Hf2TiN2O3 (Amm2)

The starting structure is that of Hf3N2O3 (Cmcm), with 1/3 of the Hf replaced by Ti in one ordered arrangement.

How was it computed?
Structure relaxed by r2SCAN in the program VASP. Also run on that structure: the hybrid HSE06 (VASP). Relaxed separately: PBEsol (GPAW).

Computing times, on virtual CPUs of a shared Intel Xeon server
Method | k-points | One run
r2SCAN (VASP) | 3×7×7 | not given
r2SCAN (GPAW) | 3×7×7 | 16 min on 8 CPUs
PBEsol (GPAW) | 3×7×7 | 5.6 min on 8 CPUs
TASK (VASP) | 3×7×7 | not given
HSE06 (VASP) | 2×4×4 | not given
PBEsol+DMFT (w2dynamics) | 10×10×4 | not given
One run is the wall time to compute the 16-atom cell from scratch, at fixed geometry with those k-points, plus any analysis of its bands, orbitals and charges, which differs between methods. DMFT's k-points and times are for primitive cells, which can have fewer atoms, and one run covers its bands and all the iterations of its loop.

Where are the atoms?
data_Hf2TiN2O3
_symmetry_space_group_name_H-M 'Amm2'
_symmetry_Int_Tables_number 38
_cell_length_a 10.418
_cell_length_b 3.934
_cell_length_c 10.2
_cell_angle_alpha 90
_cell_angle_beta 90
_cell_angle_gamma 90
loop_
_atom_site_label
_atom_site_fract_x
_atom_site_fract_y
_atom_site_fract_z
N1 0.1719 0 0.3096
N2 0.3221 0 0.7025
O1 0.5 0 0.2419
O2 0.1333 0 0.0385
O3 0 0 0.7541
O4 0.3642 0 0.9537
Ti1 0.1957 0 0.8545
Hf1 0 0 0.1932
Hf2 0.3017 0 0.1427
Hf3 0.5 0 0.8076

Ti has 3 N at 2.03 and 3 O at 1.99 to 2.28 Å.

What does the calculation predict?
Band gap (eV): r2SCAN gives 2.37, HSE06 gives 3.23, PBEsol gives 1.97
Formation energy (eV/atom): r2SCAN gives −2.921, PBEsol gives −2.619
Volume per atom (Å³): r2SCAN gives 13.06, PBEsol gives 13.09
Harmonic-mean electron mass (m_e): r2SCAN gives 1.124
Harmonic-mean hole mass (m_e): r2SCAN gives 0.98

In r2SCAN the gap is indirect; the valence edge is mainly N p and O p; the conduction edge is mainly Ti d. Dynamical mean-field theory (PBEsol+DMFT in w2dynamics; U = 4.6 eV and J = 0.57 eV on Ti d; a static U of 6 eV on N p and 8 eV on O p) describes the paramagnet at 600 K. Such results depend on U and J, and a gap is typically 0.6 eV off. The paramagnet is an insulator, whose states are 5% Ti d just below the gap and 84% just above. It has a gap of about 2.9 eV and no large unscreened d moment.

What is known of its stability?
At 0 K, the machine-learned potential MACE-MPA-0+D3(BJ) finds it unstable, with imaginary vibration at the zone centre (down to 45i cm⁻¹).